Relaxed structures: Ba2IrBiO6

In Ba2IrBiO6, every Ba atom was replaced by Sr or Pb. Each began in the structure of Ba2IrBiO6, and the atoms and the lattice relaxed within its symmetry.

Ba2IrBiO6 (P-1), spin-polarized, relaxed in HSEsol:
{"group": "P-1", "cell": {"a": 5.902, "b": 5.914, "c": 5.921, "alpha": 119.08, "beta": 119.53, "gamma": 90.92}, "sites": [["Ba", "2i", 0.2487, 0.7445, 0.4961], ["Bi", "1a", 0, 0, 0], ["Ir", "1e", 0.5, 0.5, 0], ["O", "2i", 0.2328, 0.6989, 0.0009], ["O", "2i", 0.2825, 0.2885, 0.5332], ["O", "2i", 0.2913, 0.2241, 0.9662]]}

Sr2IrBiO6 (P-1), held on the lattice of Ba2IrBiO6, spin-polarized, relaxed in PBEsol:
{"group": "P-1", "cell": {"a": 5.918, "b": 5.927, "c": 5.964, "alpha": 60.75, "beta": 61.02, "gamma": 60.39}, "sites": [["Bi", "1a", 0, 0, 0], ["Ir", "1h", 0.5, 0.5, 0.5], ["O", "2i", 0.2136, 0.3262, 0.677], ["O", "2i", 0.2238, 0.7974, 0.6599], ["O", "2i", 0.372, 0.7127, 0.1764], ["Sr", "2i", 0.2357, 0.2551, 0.2713]]}

Sr2IrBiO6 (P-1), held on the lattice of Ba2IrBiO6, spin-polarized, relaxed in HSE06:
{"group": "P-1", "cell": {"a": 5.951, "b": 5.977, "c": 5.98, "alpha": 119.72, "beta": 119.02, "gamma": 90.95}, "sites": [["Bi", "1a", 0, 0, 0], ["Ir", "1e", 0.5, 0.5, 0], ["O", "2i", 0.1923, 0.6545, 0.9556], ["O", "2i", 0.2705, 0.1975, 0.5364], ["O", "2i", 0.3637, 0.2775, 0.0833], ["Sr", "2i", 0.2556, 0.7454, 0.4723]]}

Sr2IrBiO6 (P-1), held on the lattice of Ba2IrBiO6, spin-polarized, relaxed in HSEsol:
{"group": "P-1", "cell": {"a": 5.894, "b": 5.922, "c": 5.924, "alpha": 119.13, "beta": 119.53, "gamma": 90.93}, "sites": [["Bi", "1a", 0, 0, 0], ["Ir", "1e", 0.5, 0.5, 0], ["O", "2i", 0.2372, 0.6973, 0.0542], ["O", "2i", 0.238, 0.3231, 0.5352], ["O", "2i", 0.3156, 0.2025, 0.9624], ["Sr", "2i", 0.227, 0.7299, 0.49]]}
